Crystal record: Rb4HCl2Br (P2/m)

Rb4HCl2Br was derived from Cs4HCl2Br (P2/m) by replacing Cs by Rb.

Method
Structure relaxed by r2SCAN in our DFT code. Also run on that structure: the hybrid HSE06 (VASP). Relaxed separately: PBEsol (our DFT code) and the machine-learned potential PET-OMAD-S+D3(BJ).

Computing times, on virtual CPUs of a shared AMD EPYC server
Method | k-points | One run
r2SCAN (our DFT code) | 3×5×3 | 30 s on 1 CPU
PBEsol (our DFT code) | 3×5×3 | 22 s on 1 CPU
r2SCAN+D4 (our DFT code) | 3×5×3 | 14 s on 1 CPU
HSE06 (VASP) | 2×3×2 | not given
PBEsol0 (our DFT code) | 2×3×2 | 34 s on 1 CPU
HSE06+BSE (VASP) | 3×5×3 | not given
PET-OMAD-S+D3(BJ) | n/a | under 1 s on 1 CPU
One run is the wall time to compute the 8-atom cell from scratch, at fixed geometry with those k-points, plus any analysis of its bands, orbitals and charges, which differs between methods. The time of a method with +BSE in its name includes its semilocal bands and screening, but not the run whose gap it borrows.

The formation energy's elemental references include the Br2 molecule.

Properties
Property | Method and value
Band gap (eV) | r2SCAN gives 3.97, HSE06 gives 4.51, PBEsol gives 3.45
Formation energy (eV/atom) | r2SCAN gives −1.680, PBEsol gives −1.489, PET-OMAD-S+D3(BJ) gives −1.592
Volume per atom (Å³) | r2SCAN gives 36.13, PBEsol gives 34.88, PET-OMAD-S+D3(BJ) gives 32.90
Mean static permittivity | r2SCAN gives 6.8, PBEsol gives 7.8
Bulk modulus (GPa) | PBEsol gives 14, PET-OMAD-S+D3(BJ) gives 17
Mean electronic permittivity | r2SCAN gives 2.36, PBEsol gives 2.55
Shear modulus (GPa) | PBEsol gives 8, PET-OMAD-S+D3(BJ) gives 8

In r2SCAN the gap is indirect; the valence edge is mainly H s; the conduction edge is mainly Rb s. OFR2 in the program VASP has no result, as it failed a test of convergence. Excitons were added by the Bethe-Salpeter equation (HSE06+BSE, in VASP), on PBEsol bands moved rigidly to the gap of HSE06. In tests, such excitons' binding energies lay up to 35% above those of published calculations. The ions are held still. In a polar crystal their screening weakens the real binding, at times severalfold if it is well under 1 eV. The equation's k-mesh and limited bands can put its refractive index 5% off, or 10% near the absorption edge. HSE06's gap is often 1 to 3 eV too narrow in a wide-gap crystal, and about 1 eV in a thin film, which puts the excitons too low by as much, and an index up to 15% too high. In HSE06+BSE, the lowest direct exciton's binding energy is 1.42 eV, the lowest bright exciton's energy is 3.32 eV and the mean refractive index at 589 nm is 1.82. The binding energy counts from the smallest direct gap, and that exciton is bright.

Stability
At 0 K, r2SCAN finds no imaginary vibration at the zone centre.

Structure
The crystal is monoclinic (P2/m). Its primitive cell in extended XYZ format, in Å:
8
Lattice="8.0888 0 -0.0009 0 4.6732 0 -2.693 0 7.646" pbc="T T T"
H 0 0 0
Cl 4.044 2.337 0
Cl 2.698 0 3.823
Br -1.346 2.337 3.823
Rb -0.019 0 5.843
Rb 5.415 0 1.803
Rb 1.34 2.337 1.81
Rb 4.056 2.337 5.835